Relaxed structures from a DFT study of Hf on Nb's site in Nb2O5 (C2/c)

They can include metastable forms and reference structures, such as a clean host or a free molecule. Learned potentials proposed many of the starting structures, and made any amorphous part.

A periodic cell (HfNb19O50, charge -1), relaxed in r2SCAN:
70
Lattice="6.3972 -7.3394 0.0298 -7.8231 -2.4465 5.3619 -4.9713 -7.3394 -5.4214" pbc="T T T"
Nb -0.685 -13.516 -4.053
Nb -3.539 -11.077 -4.056
O -5.377 -6.951 -4.08
Hf -3.538 -6.158 -4.02
O -1.744 -15.043 -3.399
O -1.739 -10.144 -3.406
O 2.096 -11.917 -2.872
O -4.261 -9.513 -2.896
O -7.095 -10.052 -2.558
O -0.692 -12.51 -2.519
O -0.715 -7.603 -2.524
O -3.227 -11.875 -2.02
O 3.161 -9.414 -1.994
O -3.233 -6.978 -2.005
Nb -4.31 -13.483 -1.351
O -6.052 -12.634 -1.411
Nb -1.459 -11.006 -1.365
O 0.335 -10.234 -1.35
Nb -7.822 -8.509 -1.385
Nb -4.25 -8.525 -1.367
O -6.031 -7.79 -1.366
Nb 2.115 -10.944 -1.343
Nb -1.428 -6.063 -1.344
Nb 2.148 -6.067 -1.343
O 0.361 -5.344 -1.338
O -8.832 -11.885 -0.75
O -2.411 -14.298 -0.707
O -2.447 -9.424 -0.698
O 3.947 -6.977 -0.68
O -2.457 -4.53 -0.707
O -4.959 -14.93 -0.288
O -4.973 -10.058 -0.203
O 1.431 -7.636 -0.204
O -4.976 -5.162 -0.206
O 1.428 -2.739 -0.166
O -7.806 -14.405 0.147
O -7.802 -9.501 0.143
O -1.409 -11.943 0.196
O -1.417 -7.058 0.181
O -1.428 -2.176 0.17
O -10.306 -10.193 0.596
O -3.939 -12.577 0.68
O -3.946 -7.695 0.681
O 2.442 -5.263 0.686
O -3.946 -2.805 0.682
O -6.761 -11.775 1.292
Nb -4.986 -11.057 1.323
Nb -8.567 -11.041 1.306
Nb -2.143 -8.618 1.336
O -6.754 -6.885 1.326
Nb -8.543 -6.157 1.312
Nb -4.974 -6.149 1.327
O -0.364 -4.438 1.331
Nb -2.149 -3.714 1.344
O -0.355 -9.331 1.354
Nb 1.43 -8.587 1.352
O -3.165 -10.142 1.999
O -9.539 -7.684 1.981
O -3.163 -5.256 1.989
O -5.689 -9.51 2.489
O 0.716 -7.039 2.47
O -5.674 -4.634 2.512
O -8.526 -5.156 2.84
O -2.126 -7.611 2.859
O -4.649 -6.986 3.364
O -4.653 -2.087 3.365
Nb -2.851 -10.967 4.038
O -1.066 -10.237 4.048
Nb -2.84 -6.075 4.035
Nb -5.675 -3.618 4.045

A periodic cell (HfNb19O50, charge +1), relaxed in r2SCAN:
70
Lattice="6.3972 -7.3394 0.0298 -7.8231 -2.4465 5.3619 -4.9713 -7.3394 -5.4214" pbc="T T T"
Nb -0.751 -13.507 -4.058
Nb -3.533 -11.05 -4.068
O -5.449 -6.983 -4.082
Hf -3.62 -6.345 -4.107
O -1.771 -15.054 -3.378
O -1.725 -10.141 -3.401
O 2.844 -11.86 -2.956
O -4.258 -9.513 -2.904
O -0.768 -7.499 -2.626
O -0.68 -12.544 -2.508
O -7.108 -10.049 -2.535
O -3.178 -11.889 -1.999
O 3.157 -9.385 -1.967
O -3.257 -6.993 -2.032
O 0.436 -10.388 -1.517
O -6.073 -12.644 -1.403
Nb -1.484 -10.978 -1.441
Nb -7.83 -8.498 -1.386
Nb -4.275 -8.536 -1.361
O -6.042 -7.789 -1.361
Nb 2.105 -6.056 -1.35
O 0.305 -5.364 -1.376
Nb -4.352 -13.485 -1.278
Nb -1.466 -6.124 -1.284
Nb 2.214 -10.863 -1.142
O -8.843 -11.896 -0.755
O -2.407 -9.418 -0.722
O 3.916 -6.979 -0.686
O -2.443 -14.318 -0.631
O -2.433 -4.56 -0.608
O -4.996 -14.953 -0.281
O -4.955 -5.24 -0.292
O -4.957 -10.065 -0.202
O 1.405 -7.638 -0.203
O 1.421 -2.763 -0.198
O -7.785 -9.523 0.127
O -7.817 -14.405 0.166
O -1.351 -11.848 0.225
O -1.386 -7.091 0.229
O -1.451 -2.196 0.201
O -3.928 -12.538 0.636
O -10.296 -10.224 0.558
O -3.973 -2.819 0.643
O -3.935 -7.721 0.678
O 2.425 -5.266 0.681
Nb -8.477 -5.948 1.233
O -6.749 -11.806 1.308
Nb -8.528 -11.04 1.257
Nb -4.998 -11.028 1.35
O -6.801 -6.891 1.313
Nb -4.982 -6.172 1.286
O -0.355 -9.361 1.358
Nb -2.151 -8.653 1.361
Nb 1.369 -8.499 1.404
O -0.336 -4.467 1.389
Nb -2.097 -3.749 1.394
O -3.169 -10.16 2.023
O -3.19 -5.267 1.983
O -9.955 -7.413 2.152
O -5.69 -4.643 2.44
O -5.716 -9.501 2.474
O 0.692 -7.014 2.487
O -2.129 -7.634 2.875
O -8.528 -5.125 2.856
O -4.672 -6.993 3.354
O -4.661 -2.097 3.352
Nb -2.861 -6.111 4.03
Nb -5.661 -3.652 3.986
Nb -2.836 -10.946 4.092
O -1.043 -10.239 4.098

A periodic cell (HfNb47O120, charge -1), relaxed in r2SCAN:
168
Lattice="-12.7944 0 -0.0595 -3.5454 7.3394 -10.813 -3.5454 -7.3394 -10.813" pbc="T T T"
O -17.405 -0.41 -21.025
O -7.506 0.416 -20.282
O -10.276 -0.361 -19.624
O -12.799 0.27 -19.127
O -15.641 -0.281 -18.773
O -11.757 -2.089 -18.26
O -18.159 0.36 -18.271
Nb -9.953 -1.177 -17.597
Nb -6.381 -1.19 -17.573
O -8.166 -0.461 -17.577
Nb -16.346 1.271 -17.608
Nb -12.778 1.251 -17.589
O -14.564 1.986 -17.586
O -17.37 -2.088 -16.965
O -17.374 2.811 -16.961
O -10.969 0.362 -16.934
O -7.097 -2.732 -16.416
O -13.482 -0.286 -16.411
O -7.095 2.168 -16.412
O -9.95 -2.174 -16.064
O -16.346 0.275 -16.077
O -9.944 2.72 -16.045
O -12.467 -2.83 -15.565
O -6.072 -0.368 -15.528
O -12.463 2.085 -15.549
O -8.873 -4.449 -14.894
Nb -10.66 -3.716 -14.894
Nb -7.093 -3.717 -14.878
O -15.279 -2.002 -14.921
Nb -17.06 -1.271 -14.918
Nb -13.487 -1.298 -14.88
O -8.876 0.454 -14.887
Nb -10.669 1.175 -14.881
Nb -7.093 1.178 -14.88
O -15.278 2.902 -14.905
Nb -17.064 3.629 -14.912
Nb -13.493 3.634 -14.897
O -5.293 -2.813 -14.213
O -11.685 -0.368 -14.245
O -5.287 2.081 -14.207
O -11.674 4.518 -14.237
O -14.183 -4.589 -13.799
O -7.816 -2.175 -13.721
O -14.215 0.268 -13.739
O -7.805 2.728 -13.719
O -14.186 5.163 -13.728
O -17.051 -5.167 -13.386
O -10.644 -2.746 -13.357
O -17.058 -0.285 -13.384
O -17.053 4.615 -13.377
O -10.65 2.155 -13.344
O -13.166 -2.096 -12.863
O -13.174 2.797 -12.858
O -6.78 -4.53 -12.839
O -6.791 0.358 -12.835
O -6.779 5.26 -12.829
O -16.003 -2.867 -12.25
Nb -11.377 -6.066 -12.195
Nb -7.807 -6.067 -12.18
O -9.588 -5.343 -12.202
Nb -14.264 -3.718 -12.185
Nb -4.98 -3.618 -12.163
Nb -11.429 -1.221 -12.192
Nb -7.838 -1.181 -12.189
O -9.615 -0.48 -12.212
Nb -14.203 1.258 -12.211
Nb -4.984 1.256 -12.164
O -15.992 1.983 -12.216
Nb -11.371 3.703 -12.188
Nb -7.8 3.713 -12.183
O -9.585 4.435 -12.187
Nb -14.193 6.177 -12.193
Nb -4.976 6.164 -12.159
O -12.386 5.24 -11.558
O -12.367 -4.523 -11.547
O -6.011 -2.089 -11.514
O -12.405 0.355 -11.534
O -6.002 2.805 -11.514
O -14.912 -5.157 -11.137
O -14.924 4.596 -11.064
O -8.531 -2.726 -11.019
O -14.925 -0.281 -11.046
O -8.524 2.161 -11.028
O -8.526 7.065 -11.024
O -11.354 -7.055 -10.665
O -11.367 2.719 -10.651
O -4.975 -4.609 -10.632
O -11.358 -2.165 -10.64
O -4.976 0.272 -10.631
O -4.973 5.165 -10.634
O -7.512 -5.252 -10.155
O -13.888 -2.804 -10.169
O -13.893 2.08 -10.164
O -7.5 -0.368 -10.145
O -7.497 4.532 -10.14
Hf -14.906 -6.164 -9.466
Nb -5.669 -6.175 -9.473
O -10.306 -4.442 -9.485
Nb -12.092 -3.718 -9.494
Nb -8.517 -3.725 -9.49
O -3.909 -1.996 -9.468
Nb -14.912 -1.275 -9.518
Nb -5.697 -1.279 -9.475
O -10.302 0.449 -9.49
Nb -12.088 1.174 -9.498
Nb -8.518 1.177 -9.492
O -3.907 2.904 -9.461
Nb -14.912 3.627 -9.525
Nb -5.694 3.626 -9.47
O -10.312 5.359 -9.51
Nb -12.117 6.09 -9.506
Nb -8.532 6.076 -9.491
O -13.089 -5.25 -8.829
O -6.718 -2.816 -8.82
O -13.113 -0.366 -8.844
O -6.713 2.079 -8.824
O -13.109 4.523 -8.846
O -2.869 -4.574 -8.304
O -9.239 -2.17 -8.324
O -2.839 0.277 -8.297
O -9.235 2.73 -8.341
O -2.833 5.177 -8.303
O -12.085 -2.726 -7.96
O -12.084 2.159 -7.961
O -5.692 -5.17 -7.932
O -5.69 -0.286 -7.943
O -5.684 4.612 -7.938
O -14.606 -2.079 -7.468
O -14.606 2.807 -7.47
O -8.221 -4.541 -7.44
O -8.209 0.36 -7.448
Nb -6.402 -3.65 -6.776
Nb -2.839 -3.624 -6.765
O -4.626 -2.897 -6.752
Nb -12.798 -1.186 -6.798
Nb -9.222 -1.19 -6.79
O -11.014 -0.462 -6.791
Nb -6.404 1.256 -6.776
Nb -2.83 1.261 -6.763
O -4.617 1.984 -6.772
Nb -12.802 3.709 -6.807
Nb -9.229 3.705 -6.8
O -11.015 4.431 -6.801
O -7.431 -2.095 -6.125
O -13.822 0.361 -6.147
O -7.425 2.801 -6.134
O -9.943 2.146 -5.659
O -9.955 -2.725 -5.622
O -3.548 -0.28 -5.599
O -12.795 -2.169 -5.261
O -12.794 2.723 -5.271
O -6.394 0.271 -5.243
O -2.521 -2.803 -4.7
O -8.917 -0.364 -4.743
O -2.521 2.081 -4.714
O -5.33 -1.989 -4.066
Nb -7.124 -1.27 -4.075
Nb -3.549 -1.262 -4.061
O -11.727 0.458 -4.096
Nb -13.514 1.182 -4.103
Nb -9.943 1.192 -4.102
O -1.738 -0.36 -3.387
O -8.129 2.074 -3.438
O -4.259 0.281 -2.902
O -7.108 -0.284 -2.544
O -9.63 0.369 -2.058
O -12.437 -0.454 -1.405
O -2.459 0.363 -0.699

A periodic cell (HfNb47O120, charge +1), relaxed in r2SCAN:
168
Lattice="-12.7944 0 -0.0595 -3.5454 7.3394 -10.813 -3.5454 -7.3394 -10.813" pbc="T T T"
O -7.578 0.386 -20.267
O -10.305 -0.371 -19.617
O -12.81 0.267 -19.126
O -15.689 -0.151 -18.873
O -11.76 -2.09 -18.253
O -18.179 0.354 -18.277
Nb -9.961 -1.188 -17.582
Nb -6.391 -1.206 -17.563
O -8.172 -0.475 -17.564
Nb -12.803 1.237 -17.589
O -14.595 1.971 -17.606
Nb -16.367 1.218 -17.541
O -17.367 -2.078 -16.954
O -10.974 0.362 -16.932
O -17.321 2.801 -16.861
O -7.05 2.122 -16.496
O -7.099 -2.739 -16.406
O -13.49 -0.28 -16.404
O -9.92 2.74 -16.057
O -9.952 -2.17 -16.042
O -16.307 0.253 -16.024
O -12.47 -2.816 -15.555
O -12.44 2.085 -15.563
O -6.057 -0.364 -15.519
O -8.888 -4.452 -14.884
Nb -10.672 -3.706 -14.881
Nb -7.115 -3.724 -14.866
O -15.292 -2.017 -14.91
Nb -17.086 -1.303 -14.885
Nb -13.518 -1.305 -14.874
O -8.858 0.47 -14.909
Nb -10.645 1.185 -14.908
Nb -7.073 1.199 -14.91
O -15.219 2.879 -14.864
Nb -16.968 3.61 -14.875
Nb -13.43 3.648 -14.914
O -5.308 -2.829 -14.193
O -11.675 -0.361 -14.237
O -5.277 2.103 -14.21
O -11.658 4.531 -14.248
O -14.184 -4.603 -13.775
O -7.789 2.742 -13.759
O -14.188 5.171 -13.771
O -7.819 -2.173 -13.712
O -14.205 0.272 -13.732
O -17.063 -5.17 -13.363
O -17.067 -0.291 -13.371
O -10.638 2.164 -13.369
O -17.038 4.644 -13.372
O -10.647 -2.742 -13.335
O -13.16 -2.094 -12.86
O -13.154 2.814 -12.864
O -6.798 -4.532 -12.819
O -6.794 0.365 -12.847
O -6.771 5.262 -12.847
Nb -11.428 -1.135 -12.281
Nb -11.397 -6.057 -12.188
Nb -7.836 -6.05 -12.159
O -9.605 -5.326 -12.189
Nb -14.286 -3.722 -12.162
O -16.02 -2.866 -12.245
Nb -7.824 -1.169 -12.188
O -9.616 -0.459 -12.226
Nb -14.212 1.299 -12.226
Nb -4.99 1.257 -12.163
O -16.004 2.005 -12.236
Nb -11.347 3.702 -12.194
Nb -7.785 3.707 -12.205
O -9.567 4.441 -12.202
Nb -14.187 6.152 -12.227
Nb -4.968 6.177 -12.153
Nb -4.992 -3.625 -12.137
O -12.37 5.246 -11.554
O -12.388 -4.525 -11.47
O -6.026 -2.085 -11.512
O -12.405 0.378 -11.55
O -6.002 2.81 -11.518
O -14.937 -5.165 -11.11
O -14.912 4.59 -11.079
O -8.556 -2.717 -11.006
O -14.942 -0.229 -11.047
O -8.52 2.164 -11.047
O -8.536 7.062 -11.025
O -11.341 -7.067 -10.68
O -11.348 2.728 -10.655
O -4.978 -4.604 -10.597
O -11.32 -2.051 -10.617
O -4.984 0.281 -10.626
O -4.981 5.173 -10.635
O -7.544 -5.251 -10.152
O -13.89 -2.732 -10.204
O -13.882 2.098 -10.17
O -13.845 6.913 -10.244
O -7.504 -0.362 -10.144
O -7.497 4.529 -10.149
Nb -12.041 -3.473 -9.588
Hf -14.991 -6.33 -9.547
Nb -5.744 -6.169 -9.476
O -10.368 -4.428 -9.47
Nb -8.556 -3.704 -9.479
O -3.905 -1.982 -9.475
Nb -5.703 -1.269 -9.47
Nb -14.934 -1.209 -9.52
O -10.299 0.469 -9.486
Nb -12.084 1.196 -9.49
Nb -8.516 1.195 -9.502
O -3.9 2.911 -9.464
Nb -14.911 3.637 -9.528
Nb -5.69 3.631 -9.47
O -10.307 5.34 -9.482
Nb -12.087 6.066 -9.526
Nb -8.518 6.063 -9.495
O -6.731 -2.82 -8.834
O -13.109 -0.339 -8.831
O -6.709 2.084 -8.826
O -13.105 4.545 -8.838
O -13.509 -4.955 -8.653
O -14.904 -4.522 -8.413
O -9.247 -2.163 -8.319
O -2.845 0.31 -8.293
O -9.232 2.735 -8.339
O -2.835 5.191 -8.314
O -12.076 2.18 -7.955
O -5.688 -5.196 -7.93
O -12.09 -2.674 -7.949
O -5.687 -0.29 -7.933
O -5.69 4.614 -7.935
O -14.602 2.825 -7.467
O -8.203 -4.544 -7.431
O -14.61 -2.022 -7.44
O -8.199 0.369 -7.45
O -4.525 -3.037 -6.908
Nb -6.417 -3.657 -6.798
Nb -9.204 -1.168 -6.787
Nb -12.775 -1.141 -6.769
O -10.992 -0.436 -6.77
Nb -6.403 1.275 -6.78
Nb -2.827 1.294 -6.754
O -4.615 1.999 -6.763
Nb -12.794 3.722 -6.793
Nb -9.232 3.708 -6.797
O -11.016 4.456 -6.794
Nb -2.736 -3.51 -6.568
O -7.395 -2.089 -6.148
O -13.817 0.385 -6.14
O -7.428 2.808 -6.127
O -9.928 -2.73 -5.645
O -3.538 -0.281 -5.6
O -9.949 2.157 -5.65
O -12.798 -2.164 -5.25
O -12.795 2.739 -5.254
O -6.387 0.285 -5.247
O -2.524 -2.81 -4.748
O -8.901 -0.363 -4.746
O -2.53 2.083 -4.705
O -5.311 -1.99 -4.108
Nb -7.107 -1.24 -4.077
O -11.729 0.457 -4.089
Nb -13.508 1.203 -4.092
Nb -9.946 1.198 -4.099
Nb -3.575 -1.177 -4.016
O -1.735 -0.353 -3.388
O -8.135 2.08 -3.424
O -4.297 0.309 -2.919
O -7.086 -0.274 -2.544
O -9.617 0.36 -2.061
O -12.421 -0.442 -1.363
O -2.482 0.367 -0.714

A periodic cell (HfNb19O50, charge +1), relaxed in HSE06:
70
Lattice="6.3972 -7.3394 0.0298 -7.8231 -2.4465 5.3619 -4.9713 -7.3394 -5.4214" pbc="T T T"
Nb -0.786 -13.504 -4.074
O -5.483 -6.906 -4.091
Hf -3.62 -6.343 -4.09
Nb -3.516 -11.043 -4.049
O -1.779 -15.027 -3.368
O -1.707 -10.111 -3.391
O 2.87 -11.89 -2.919
O -4.222 -9.519 -2.841
O -0.81 -7.48 -2.691
O -0.72 -12.517 -2.585
O -7.148 -10.035 -2.618
O -3.16 -11.888 -1.996
O 3.157 -9.417 -1.969
O -3.268 -7.028 -2.008
Nb -1.505 -10.986 -1.463
O 0.463 -10.476 -1.494
O -6.075 -12.738 -1.398
Nb -7.842 -8.508 -1.402
O -6.043 -7.893 -1.371
O 0.31 -5.466 -1.369
Nb -4.349 -13.507 -1.259
Nb -4.266 -8.551 -1.341
Nb -1.475 -6.124 -1.3
Nb 2.123 -6.069 -1.341
Nb 2.224 -10.853 -1.122
O -8.834 -11.924 -0.748
O -2.403 -9.457 -0.718
O 3.919 -7.012 -0.682
O -2.421 -14.345 -0.625
O -2.425 -4.58 -0.6
O -4.954 -14.935 -0.265
O -4.917 -5.225 -0.206
O -4.932 -10.049 -0.132
O 1.433 -7.614 -0.12
O 1.457 -2.753 -0.122
O -7.851 -14.424 0.094
O -7.829 -9.536 0.055
O -1.473 -2.206 0.129
O -1.377 -11.863 0.162
O -1.435 -7.101 0.16
O -10.289 -10.229 0.539
O -3.935 -12.518 0.629
O -3.979 -2.797 0.614
O -3.944 -7.701 0.676
O 2.417 -5.238 0.677
Nb -8.546 -11.024 1.249
Nb -8.471 -5.923 1.199
O -6.748 -11.689 1.311
O -6.786 -6.783 1.312
Nb -4.954 -6.162 1.31
Nb -4.979 -11.025 1.36
O -0.366 -9.255 1.364
Nb -2.172 -8.638 1.352
Nb 1.372 -8.486 1.43
O -0.332 -4.371 1.396
Nb -2.101 -3.744 1.37
O -3.165 -10.129 2.026
O -3.172 -5.241 1.989
O -9.973 -7.402 2.176
O -5.678 -9.523 2.543
O 0.73 -7.026 2.546
O -5.646 -4.662 2.516
O -2.168 -7.621 2.814
O -8.558 -5.101 2.774
O -4.672 -2.124 3.345
O -4.679 -7.026 3.356
Nb -2.877 -6.114 4.021
Nb -5.642 -3.66 4.004
Nb -2.847 -10.954 4.073
O -1.042 -10.339 4.098

A periodic cell (HfNb19O50, charge -1), relaxed in HSE06:
70
Lattice="6.3972 -7.3394 0.0298 -7.8231 -2.4465 5.3619 -4.9713 -7.3394 -5.4214" pbc="T T T"
Nb -0.719 -13.507 -4.066
O -5.417 -6.857 -4.082
Nb -3.528 -11.064 -4.043
Hf -3.529 -6.155 -4.014
O -1.747 -15.022 -3.391
O -1.732 -10.119 -3.404
O 2.127 -11.922 -2.795
O -4.225 -9.52 -2.829
O -0.736 -12.491 -2.585
O -7.131 -10.04 -2.624
O -0.753 -7.591 -2.595
O -3.224 -11.891 -2.026
O 3.158 -9.438 -1.995
O -3.234 -7.011 -1.995
O -6.06 -12.737 -1.415
Nb -1.475 -11.011 -1.381
Nb -7.833 -8.519 -1.397
O -6.03 -7.897 -1.367
Nb -1.436 -6.072 -1.354
Nb -4.299 -13.489 -1.341
Nb 2.126 -10.945 -1.32
O 0.336 -10.333 -1.347
Nb -4.238 -8.538 -1.346
Nb 2.161 -6.078 -1.332
O 0.363 -5.45 -1.339
O -2.401 -14.332 -0.698
O -8.823 -11.916 -0.747
O -2.444 -9.45 -0.691
O 3.947 -7.005 -0.678
O -2.447 -4.559 -0.701
O -4.921 -14.896 -0.263
O -4.935 -10.045 -0.132
O 1.464 -7.621 -0.134
O -4.94 -5.147 -0.137
O 1.462 -2.728 -0.103
O -7.846 -14.42 0.078
O -1.445 -11.954 0.126
O -7.835 -9.518 0.074
O -1.449 -7.072 0.117
O -1.464 -2.187 0.103
O -10.29 -10.196 0.58
O -3.944 -12.553 0.677
O -3.949 -7.668 0.679
O 2.424 -5.231 0.678
O -3.951 -2.776 0.681
O -6.752 -11.674 1.298
Nb -4.969 -11.051 1.34
Nb -8.576 -11.041 1.291
Nb -2.155 -8.608 1.323
O -6.75 -6.776 1.324
Nb -8.55 -6.141 1.3
Nb -4.957 -6.141 1.341
O -0.364 -4.331 1.336
Nb -2.162 -3.705 1.33
O -0.356 -9.227 1.355
Nb 1.441 -8.576 1.37
O -3.154 -10.113 2.005
O -9.514 -7.647 1.992
O -3.157 -5.228 1.99
O 0.752 -7.053 2.532
O -5.654 -9.525 2.553
O -5.636 -4.65 2.574
O -2.163 -7.598 2.794
O -8.56 -5.134 2.775
O -4.658 -7.015 3.359
O -4.659 -2.116 3.363
Nb -2.863 -10.972 4.025
Nb -2.854 -6.085 4.02
O -1.06 -10.344 4.054
Nb -5.656 -3.632 4.054

A periodic cell (HfNb19O50, net moment 1 μB), relaxed in HSE06:
70
Lattice="6.3972 -7.3394 0.0298 -7.8231 -2.4465 5.3619 -4.9713 -7.3394 -5.4214" pbc="T T T"
Nb -0.734 -13.499 -4.057
Nb -3.522 -11.026 -4.08
O -5.416 -6.841 -4.088
Hf -3.527 -6.248 -3.886
O -1.752 -15.011 -3.384
O -1.733 -10.111 -3.402
O 2.125 -11.914 -2.814
O -4.225 -9.498 -2.834
O -0.752 -12.479 -2.578
O -7.144 -10.044 -2.607
O -0.761 -7.583 -2.594
O -3.23 -11.849 -2.05
O 3.169 -9.441 -1.996
O -3.243 -7.019 -1.958
Nb -4.217 -13.369 -1.43
O -6.028 -12.816 -1.357
Nb -1.413 -10.967 -1.374
Nb -7.831 -8.547 -1.414
O -6.05 -7.892 -1.365
Nb 2.162 -10.96 -1.322
O 0.367 -10.311 -1.324
Nb -4.256 -8.57 -1.316
Nb -1.401 -6.07 -1.337
Nb 2.173 -6.084 -1.334
O 0.377 -5.434 -1.326
O -2.548 -14.384 -0.691
O -8.82 -11.912 -0.75
O -2.445 -9.452 -0.692
O 3.946 -6.998 -0.67
O -2.439 -4.555 -0.694
O -4.879 -14.957 -0.285
O -4.945 -10.064 -0.137
O 1.467 -7.61 -0.133
O -4.931 -5.152 -0.146
O 1.454 -2.713 -0.138
O -7.843 -14.42 0.088
O -1.466 -11.982 0.086
O -7.836 -9.52 0.069
O -1.443 -7.071 0.13
O -1.459 -2.183 0.108
O -10.291 -10.189 0.576
O -3.953 -12.559 0.67
O -3.953 -7.676 0.688
O 2.432 -5.21 0.683
O -3.943 -2.77 0.68
O -6.754 -11.673 1.309
Nb -8.567 -11.037 1.288
O -0.356 -9.228 1.35
Nb -2.157 -8.603 1.336
O -6.765 -6.77 1.298
Nb -8.574 -6.142 1.31
Nb -4.968 -6.143 1.334
Nb -2.158 -3.709 1.329
Nb -4.966 -11.062 1.352
Nb 1.436 -8.586 1.358
O -0.355 -4.317 1.359
O -3.159 -10.117 2.003
O -9.529 -7.655 2.01
O -3.144 -5.226 1.988
O 0.751 -7.017 2.511
O -5.654 -9.524 2.551
O -5.634 -4.644 2.557
O -2.162 -7.605 2.81
O -8.559 -5.137 2.777
O -4.67 -2.107 3.342
O -4.651 -7.009 3.36
Nb -2.859 -10.964 4.033
O -1.06 -10.338 4.04
Nb -2.868 -6.098 4.027
Nb -5.659 -3.619 4.031

A periodic cell (HfNb19O50, charge +1), relaxed in DD-RSH-CAM:
70
Lattice="6.3972 -7.3394 0.0298 -7.8231 -2.4465 5.3619 -4.9713 -7.3394 -5.4214" pbc="T T T"
Nb -0.793 -13.502 -4.084
O -5.485 -6.866 -4.087
Hf -3.612 -6.349 -4.068
Nb -3.514 -11.037 -4.044
O -1.779 -15.014 -3.358
O -1.702 -10.096 -3.384
O 2.881 -11.903 -2.911
O -4.207 -9.527 -2.824
O -0.831 -7.461 -2.718
O -0.734 -12.5 -2.615
O -7.169 -10.027 -2.647
O -3.148 -11.882 -2.003
O 3.158 -9.432 -1.981
O -3.276 -7.043 -2.004
Nb -1.516 -10.989 -1.484
O 0.474 -10.504 -1.487
O -6.077 -12.778 -1.389
Nb -7.843 -8.515 -1.413
O -6.045 -7.933 -1.374
O 0.313 -5.506 -1.364
Nb -4.263 -8.563 -1.333
Nb -1.48 -6.123 -1.31
Nb 2.128 -6.081 -1.331
Nb -4.355 -13.521 -1.232
Nb 2.223 -10.851 -1.111
O -8.836 -11.934 -0.742
O -2.404 -9.47 -0.719
O 3.921 -7.028 -0.673
O -2.411 -14.353 -0.617
O -2.422 -4.588 -0.593
O -4.935 -14.94 -0.25
O -4.899 -5.216 -0.18
O -4.918 -10.043 -0.11
O 1.447 -7.599 -0.089
O 1.469 -2.747 -0.103
O -7.844 -9.547 0.03
O -7.867 -14.435 0.069
O -1.383 -11.865 0.143
O -1.458 -7.109 0.133
O -1.483 -2.217 0.104
O -10.286 -10.229 0.529
O -3.939 -12.514 0.619
O -3.986 -2.785 0.6
O -3.946 -7.694 0.67
O 2.419 -5.224 0.675
Nb -8.548 -11.013 1.239
Nb -8.459 -5.904 1.175
O -6.746 -11.646 1.312
Nb -2.185 -8.624 1.344
O -6.774 -6.745 1.311
Nb -4.942 -6.153 1.32
Nb -4.974 -11.021 1.368
O -0.373 -9.21 1.368
Nb 1.366 -8.471 1.448
O -0.333 -4.339 1.402
Nb -2.102 -3.741 1.356
O -3.165 -10.116 2.028
O -3.165 -5.232 1.996
O -9.978 -7.412 2.195
O -5.628 -4.672 2.542
O -5.663 -9.535 2.568
O 0.745 -7.026 2.573
O -8.571 -5.092 2.745
O -2.184 -7.611 2.795
O -4.679 -2.131 3.336
O -4.682 -7.041 3.356
Nb -2.888 -6.12 4.015
Nb -5.639 -3.663 4.012
Nb -2.852 -10.969 4.06
O -7.443 -3.04 4.065

A periodic cell (HfNb19O50, charge -1), relaxed in DD-RSH-CAM:
70
Lattice="6.3972 -7.3394 0.0298 -7.8231 -2.4465 5.3619 -4.9713 -7.3394 -5.4214" pbc="T T T"
Nb -0.729 -13.5 -4.073
O -5.424 -6.818 -4.082
Nb -3.524 -11.056 -4.036
Hf -3.523 -6.151 -4.006
O -1.746 -15.013 -3.386
O -1.73 -10.107 -3.399
O 2.143 -11.93 -2.77
O -4.209 -9.526 -2.808
O -0.754 -12.481 -2.607
O -7.147 -10.033 -2.646
O -0.771 -7.582 -2.62
O -3.225 -11.898 -2.032
O 3.156 -9.448 -2
O -3.236 -7.023 -1.998
O -6.062 -12.776 -1.415
Nb -1.48 -11.015 -1.39
Nb -7.838 -8.526 -1.405
O -6.03 -7.935 -1.368
Nb -1.441 -6.08 -1.362
Nb -4.295 -13.494 -1.333
Nb 2.131 -10.952 -1.311
O 0.337 -10.37 -1.346
Nb -4.233 -8.546 -1.336
Nb 2.166 -6.086 -1.324
O 0.362 -5.49 -1.339
O -2.397 -14.344 -0.693
O -8.82 -11.928 -0.743
O -2.443 -9.46 -0.686
O 3.948 -7.016 -0.673
O -2.442 -4.57 -0.695
O -4.903 -14.885 -0.245
O -4.919 -10.037 -0.109
O 1.479 -7.613 -0.11
O -4.925 -5.138 -0.115
O 1.476 -2.72 -0.083
O -7.864 -14.429 0.055
O -1.462 -11.962 0.102
O -7.849 -9.528 0.051
O -1.464 -7.08 0.096
O -1.48 -2.194 0.081
O -10.287 -10.192 0.57
O -3.946 -12.542 0.673
O -3.951 -7.657 0.674
O 2.418 -5.219 0.672
O -3.952 -2.765 0.677
O -6.75 -11.636 1.299
Nb -8.58 -11.036 1.281
Nb -4.962 -11.044 1.349
Nb -2.16 -8.6 1.315
O -6.749 -6.736 1.323
Nb -8.555 -6.133 1.292
Nb -4.952 -6.134 1.349
O -0.363 -4.292 1.338
Nb -2.167 -3.698 1.322
O -0.357 -9.189 1.355
Nb 1.446 -8.57 1.38
O -3.15 -10.101 2.011
O -9.509 -7.634 1.997
O -3.154 -5.217 1.994
O -5.639 -9.534 2.575
O 0.767 -7.063 2.555
O -5.619 -4.658 2.594
O -2.179 -7.591 2.773
O -8.575 -5.124 2.753
O -4.662 -7.027 3.353
O -4.662 -2.127 3.359
Nb -2.868 -10.979 4.017
Nb -2.861 -6.093 4.011
O -7.456 -3.044 4.026
Nb -5.65 -3.64 4.061
